Trigonal Rb3K2AgBi2 from first principles

This crystal was derived from Rb3K2AgSb2 (R-3m) by replacing Sb by Bi.

We optimised the atoms and lattice with plane-wave HSE06, keeping the symmetry. For comparison we relaxed it with r2SCAN, r2SCAN+SOC and the machine-learned potential PET-OMAD-S+D3(BJ).

Computing times, on virtual CPUs of a shared AMD EPYC server
Method | k-points | One run
HSE06 | 5×5×5 | 82 s on 6 CPUs
r2SCAN | 5×5×5 | 64 s on 1 CPU
r2SCAN+SOC | 5×5×5 | 83 s on 2 CPUs
revPBE0 | 3×3×3 | 74 s on 2 CPUs
PET-OMAD-S+D3(BJ) | n/a | under 1 s on 1 CPU
One run is the wall time to compute the 8-atom cell from scratch, at fixed geometry with those k-points, plus any analysis of its bands, orbitals and charges, which differs between methods. Semilocal runs correct the energies, forces and stresses of revPBE0 for a coarse k-mesh, and a single run's time leaves them out.

Property | Method and value
Band gap (eV) | HSE06 gives 0.66, r2SCAN gives 0.68, r2SCAN+SOC gives 0.27
Formation energy (eV/atom) | HSE06 gives −0.407, r2SCAN gives −0.472, r2SCAN+SOC gives −0.459, PET-OMAD-S+D3(BJ) gives −0.361
Volume per atom (Å³) | HSE06 gives 42.08, r2SCAN gives 41.30, r2SCAN+SOC gives 41.37, PET-OMAD-S+D3(BJ) gives 36.58
Bulk modulus (GPa) | PET-OMAD-S+D3(BJ) gives 17
Harmonic-mean electron mass (m_e) | r2SCAN gives 0.145
Harmonic-mean hole mass (m_e) | r2SCAN gives 0.88

In HSE06 the gap is indirect. revPBE0 typically makes a semiconductor's gap 0.6 eV too wide. The hybrid revPBE0 in a DFT program disagrees on the band gap, giving 1.22 eV.

At 0 K, HSE06 finds no imaginary vibration at the zone centre.

data_Rb3K2AgBi2
_symmetry_space_group_name_H-M 'R-3m'
_symmetry_Int_Tables_number 166
_cell_length_a 6.226
_cell_length_b 6.226
_cell_length_c 30.083
_cell_angle_alpha 90
_cell_angle_beta 90
_cell_angle_gamma 120
loop_
_atom_site_label
_atom_site_fract_x
_atom_site_fract_y
_atom_site_fract_z
K1 0 0 0.2832
Rb1 0 0 0
Rb2 0 0 0.1319
Ag1 0 0 0.5
Bi1 0 0 0.4078